Relaxed structures: TiVMo2N4

In TiVMo2N4, one V atom in 4 was replaced by Mn or Sn. All runs used one cell of 32 atoms, in which the atoms and the lattice relaxed.

TiVMo2N4 (P3m1), relaxed in r2SCAN+rVV10:
{"group": "P3m1", "cell": {"a": 2.828, "c": 10.998}, "sites": [["Mo", "1a", 0, 0, 0.4955], ["Mo", "1a", 0, 0, 0.7564], ["N", "1b", "1/3", "2/3", 0.1172], ["N", "1b", "1/3", "2/3", 0.3686], ["N", "1c", "2/3", "1/3", 0.6335], ["N", "1c", "2/3", "1/3", 0.8826], ["Ti", "1a", 0, 0, 0.2436], ["V", "1a", 0, 0, 0.0026]]}

Mn substituting for V in TiVMo2N4 (P3m1), 1 in 4, relaxed in r2SCAN:
{"group": "P3m1", "cell": {"a": 5.67, "c": 10.977}, "sites": [["Mn", "1a", 0, 0, 0.0008], ["Mo", "1a", 0, 0, 0.4955], ["Mo", "1a", 0, 0, 0.758], ["Mo", "3d", 0.009, 0.5045, 0.4954], ["Mo", "3d", 0.5004, 0.0008, 0.7575], ["N", "1b", "1/3", "2/3", 0.6356], ["N", "1b", "1/3", "2/3", 0.8807], ["N", "1c", "2/3", "1/3", 0.1161], ["N", "1c", "2/3", "1/3", 0.3705], ["N", "3d", 0.1665, 0.333, 0.1163], ["N", "3d", 0.1665, 0.333, 0.3677], ["N", "3d", 0.3321, 0.1661, 0.8817], ["N", "3d", 0.3329, 0.1665, 0.6344], ["Ti", "1a", 0, 0, 0.2411], ["Ti", "3d", 0.5025, 0.0049, 0.2431], ["V", "3d", 0.0261, 0.513, 0.0045]]}

Mn substituting for V in TiVMo2N4 (P3m1), 1 in 4, relaxed in PBEsol:
{"group": "P3m1", "cell": {"a": 5.626, "c": 10.922}, "sites": [["Mn", "1a", 0, 0, 0.0012], ["Mo", "1a", 0, 0, 0.496], ["Mo", "1a", 0, 0, 0.7577], ["Mo", "3d", 0.0034, 0.5017, 0.4959], ["Mo", "3d", 0.5002, 0.0003, 0.7573], ["N", "1b", "1/3", "2/3", 0.6339], ["N", "1b", "1/3", "2/3", 0.8826], ["N", "1c", "2/3", "1/3", 0.1159], ["N", "1c", "2/3", "1/3", 0.3696], ["N", "3d", 0.1658, 0.3316, 0.1163], ["N", "3d", 0.1664, 0.3329, 0.3686], ["N", "3d", 0.3322, 0.1661, 0.8824], ["N", "3d", 0.333, 0.1665, 0.6333], ["Ti", "1a", 0, 0, 0.2423], ["Ti", "3d", 0.5013, 0.0025, 0.2429], ["V", "3d", 0.0157, 0.5079, 0.0036]]}

Mn substituting for V in TiVMo2N4 (P3m1), 1 in 4, relaxed in r2SCAN+rVV10:
{"group": "P3m1", "cell": {"a": 5.656, "c": 10.963}, "sites": [["Mn", "1a", 0, 0, 0.0009], ["Mo", "1a", 0, 0, 0.4956], ["Mo", "1a", 0, 0, 0.758], ["Mo", "3d", 0.0078, 0.5039, 0.4955], ["Mo", "3d", 0.5003, 0.0006, 0.7575], ["N", "1b", "1/3", "2/3", 0.6353], ["N", "1b", "1/3", "2/3", 0.8811], ["N", "1c", "2/3", "1/3", 0.1158], ["N", "1c", "2/3", "1/3", 0.3701], ["N", "3d", 0.1664, 0.3328, 0.1163], ["N", "3d", 0.1665, 0.333, 0.3677], ["N", "3d", 0.3324, 0.1662, 0.882], ["N", "3d", 0.3329, 0.1665, 0.6342], ["Ti", "1a", 0, 0, 0.2413], ["Ti", "3d", 0.5022, 0.0044, 0.243], ["V", "3d", 0.0245, 0.5122, 0.0043]]}

Sn substituting for V in TiVMo2N4 (P3m1), 1 in 4, relaxed in r2SCAN:
{"group": "P3m1", "cell": {"a": 5.721, "c": 11.14}, "sites": [["Mo", "1a", 0, 0, 0.4959], ["Mo", "1a", 0, 0, 0.75], ["Mo", "3d", 0.0093, 0.5046, 0.4948], ["Mo", "3d", 0.5014, 0.0029, 0.7529], ["N", "1b", "1/3", "2/3", 0.6343], ["N", "1b", "1/3", "2/3", 0.874], ["N", "1c", "2/3", "1/3", 0.1148], ["N", "1c", "2/3", "1/3", 0.3737], ["N", "3d", 0.167, 0.3339, 0.3704], ["N", "3d", 0.1766, 0.3532, 0.1273], ["N", "3d", 0.335, 0.1675, 0.8738], ["N", "3d", 0.3354, 0.1677, 0.6312], ["Sn", "1a", 0, 0, 0.0115], ["Ti", "1a", 0, 0, 0.2548], ["Ti", "3d", 0.5044, 0.0088, 0.244], ["V", "3d", 0.0387, 0.5194, 0.0025]]}

Sn substituting for V in TiVMo2N4 (P3m1), 1 in 4, relaxed in PBEsol:
{"group": "P3m1", "cell": {"a": 5.675, "c": 11.103}, "sites": [["Mo", "1a", 0, 0, 0.4965], ["Mo", "1a", 0, 0, 0.7497], ["Mo", "3d", 0.0019, 0.5009, 0.4954], ["Mo", "3d", 0.5011, 0.0022, 0.7523], ["N", "1b", "1/3", "2/3", 0.6325], ["N", "1b", "1/3", "2/3", 0.8771], ["N", "1c", "2/3", "1/3", 0.1146], ["N", "1c", "2/3", "1/3", 0.3725], ["N", "3d", 0.167, 0.3341, 0.3715], ["N", "3d", 0.1777, 0.3555, 0.1289], ["N", "3d", 0.3346, 0.1673, 0.6299], ["N", "3d", 0.338, 0.169, 0.8715], ["Sn", "1a", 0, 0, 0.0122], ["Ti", "1a", 0, 0, 0.2547], ["Ti", "3d", 0.5027, 0.0053, 0.2448], ["V", "3d", 0.0281, 0.514, 0.0025]]}

Sn substituting for V in TiVMo2N4 (P3m1), 1 in 4, relaxed in r2SCAN+rVV10:
{"group": "P3m1", "cell": {"a": 5.706, "c": 11.123}, "sites": [["Mo", "1a", 0, 0, 0.4959], ["Mo", "1a", 0, 0, 0.7502], ["Mo", "3d", 0.007, 0.5035, 0.4949], ["Mo", "3d", 0.5014, 0.0027, 0.753], ["N", "1b", "1/3", "2/3", 0.634], ["N", "1b", "1/3", "2/3", 0.8744], ["N", "1c", "2/3", "1/3", 0.1144], ["N", "1c", "2/3", "1/3", 0.3729], ["N", "3d", 0.167, 0.334, 0.3704], ["N", "3d", 0.1764, 0.3529, 0.1272], ["N", "3d", 0.3352, 0.1676, 0.6312], ["N", "3d", 0.3353, 0.1676, 0.8743], ["Sn", "1a", 0, 0, 0.0115], ["Ti", "1a", 0, 0, 0.2546], ["Ti", "3d", 0.5042, 0.0083, 0.2441], ["V", "3d", 0.0372, 0.5186, 0.0023]]}
